Computed properties of Pd2AlS3 (Cm)

Pd2AlS3 was built from Ni2GaS3 (Cc) by rearranging the Ni and Ga atoms into a pattern of space group Cm, then replacing Ni by Pd, then replacing Ga by Al.

Method
We optimised the atoms and lattice with plane-wave r2SCAN in VASP, keeping the symmetry. For comparison we relaxed it with PBEsol (VASP) and the machine-learned potential PET-MAD-S 1.6.

Computing times, on virtual CPUs of a shared Intel Xeon server
Method | k-points | One run
r2SCAN (VASP) | 6×6×5 | 3.8 min on 4 CPUs
PBEsol (VASP) | 6×6×5 | 4 min on 2 CPUs
HSE06 (VASP) | 6×6×6 | 36 min on 16 CPUs
PET-MAD-S 1.6 | n/a | under 1 s on 1 CPU
One run is the wall time to compute the 12-atom cell from scratch, at fixed geometry with those k-points, plus any analysis of its bands, orbitals and charges, which differs between methods. HSE06 (VASP) takes its exact exchange from every second k-point along each axis.

The formation energy's elemental references include the S8 molecule. Optical values are for the mean permittivity over polarisations, from direct transitions, broadened by 0.1 eV or more, and lack excitons, local fields and phonons. They have a k-mesh of their own (8×8×8), which can leave them a few per cent off.

Structure
data_Pd2AlS3
_symmetry_space_group_name_H-M 'Cm'
_symmetry_Int_Tables_number 8
_cell_length_a 6.45
_cell_length_b 11.33
_cell_length_c 6.637
_cell_angle_alpha 90
_cell_angle_beta 108.49
_cell_angle_gamma 90
loop_
_atom_site_label
_atom_site_fract_x
_atom_site_fract_y
_atom_site_fract_z
S1 0.495 0 0.1066
S2 0.4632 0.1928 0.6267
S3 0.4808 0.3333 0.1105
S4 0.8597 0 0.5861
Pd1 0.1158 0 0.8997
Pd2 0.1033 0.1302 0.5364
Al1 0.1074 0.3302 0.988
Pd3 0.5037 0 0.5458

Stability
At 0 K, PET-MAD-S 1.6 finds no imaginary vibration at the zone centre.

Properties
Formation energy (eV/atom): r2SCAN gives −0.685, PBEsol gives −0.598, PET-MAD-S 1.6 gives −0.686
Volume per atom (Å³): r2SCAN gives 19.16, PBEsol gives 18.48, PET-MAD-S 1.6 gives 19.06
Reflectance at 589 nm (%): r2SCAN gives 45.9, PBEsol gives 46.1
Refractive index at 589 nm: r2SCAN gives 2.79, PBEsol gives 2.61

It has no band gap in r2SCAN, and the states at the Fermi level are mainly Pd d and S p.